Relaxed structures: Sr2TiNbO6

In Sr2TiNbO6, one Ti atom in 4 was replaced by Mn, Hf or Pb. All runs used one cell of 40 atoms, in which the atoms and the lattice relaxed.

Mn substituting for Ti in Sr2TiNbO6 (P4/mmm), 1 in 4, spin-polarized, relaxed in r2SCAN (doubtful: the cell's symmetry or starting geometry may have kept it from a lower structure):
{"group": "I4/mmm", "cell": {"a": 11.281, "c": 8.0}, "sites": [["Mn", "2a", 0, 0, 0], ["Nb", "8h", 0.25, 0.25, 0.5], ["O", "4d", 0, 0.5, 0.25], ["O", "4e", 0, 0, 0.2634], ["O", "8f", 0.25, 0.25, 0.25], ["O", "8h", 0.1253, 0.1253, 0.5], ["O", "8h", 0.1305, 0.1305, 0], ["O", "16l", 0.1234, 0.3748, 0.5], ["Sr", "16n", 0, 0.2478, 0.2484], ["Ti", "2b", 0, 0, 0.5], ["Ti", "4c", 0, 0.5, 0]]}

Hf substituting for Ti in Sr2TiNbO6 (P4/mmm), 1 in 4, relaxed in r2SCAN (doubtful: the cell's symmetry or starting geometry may have kept it from a lower structure):
{"group": "I4/mmm", "cell": {"a": 11.318, "c": 8.005}, "sites": [["Hf", "2a", 0, 0, 0], ["Nb", "8h", 0.2473, 0.2473, 0.5], ["O", "4d", 0, 0.5, 0.25], ["O", "4e", 0, 0, 0.2559], ["O", "8f", 0.25, 0.25, 0.25], ["O", "8h", 0.1239, 0.1239, 0.5], ["O", "8h", 0.128, 0.128, 0], ["O", "16l", 0.1235, 0.3749, 0.5], ["Sr", "16n", 0, 0.2548, 0.2516], ["Ti", "2b", 0, 0, 0.5], ["Ti", "4c", 0, 0.5, 0]]}

Hf substituting for Ti in Sr2TiNbO6 (P4/mmm), 1 in 4, relaxed in PBEsol (doubtful: the cell's symmetry or starting geometry may have kept it from a lower structure):
{"group": "I4/mmm", "cell": {"a": 11.267, "c": 7.971}, "sites": [["Hf", "2a", 0, 0, 0], ["Nb", "8h", 0.2472, 0.2472, 0.5], ["O", "4d", 0, 0.5, 0.25], ["O", "4e", 0, 0, 0.2561], ["O", "8f", 0.25, 0.25, 0.25], ["O", "8h", 0.1237, 0.1237, 0.5], ["O", "8h", 0.1282, 0.1282, 0], ["O", "16l", 0.1233, 0.3749, 0.5], ["Sr", "16n", 0, 0.2548, 0.2517], ["Ti", "2b", 0, 0, 0.5], ["Ti", "4c", 0, 0.5, 0]]}

Pb substituting for Ti in Sr2TiNbO6 (P4/mmm), 1 in 4, relaxed in r2SCAN (doubtful: the cell's symmetry or starting geometry may have kept it from a lower structure):
{"group": "I4/mmm", "cell": {"a": 11.484, "c": 8.126}, "sites": [["Nb", "8h", 0.2448, 0.2448, 0.5], ["O", "4d", 0, 0.5, 0.25], ["O", "4e", 0, 0, 0.2774], ["O", "8f", 0.25, 0.25, 0.25], ["O", "8h", 0.124, 0.124, 0.5], ["O", "8h", 0.1408, 0.1408, 0], ["O", "16l", 0.1205, 0.3733, 0.5], ["Pb", "2a", 0, 0, 0], ["Sr", "16n", 0, 0.2552, 0.2491], ["Ti", "2b", 0, 0, 0.5], ["Ti", "4c", 0, 0.5, 0]]}

Pb substituting for Ti in Sr2TiNbO6 (P4/mmm), 1 in 4, relaxed in PBEsol (doubtful: the cell's symmetry or starting geometry may have kept it from a lower structure):
{"group": "I4/mmm", "cell": {"a": 11.414, "c": 8.044}, "sites": [["Nb", "8h", 0.2447, 0.2447, 0.5], ["O", "4d", 0, 0.5, 0.25], ["O", "4e", 0, 0, 0.2732], ["O", "8f", 0.25, 0.25, 0.25], ["O", "8h", 0.1239, 0.1239, 0.5], ["O", "8h", 0.1383, 0.1383, 0], ["O", "16l", 0.1209, 0.3736, 0.5], ["Pb", "2a", 0, 0, 0], ["Sr", "16n", 0, 0.2574, 0.2491], ["Ti", "2b", 0, 0, 0.5], ["Ti", "4c", 0, 0.5, 0]]}
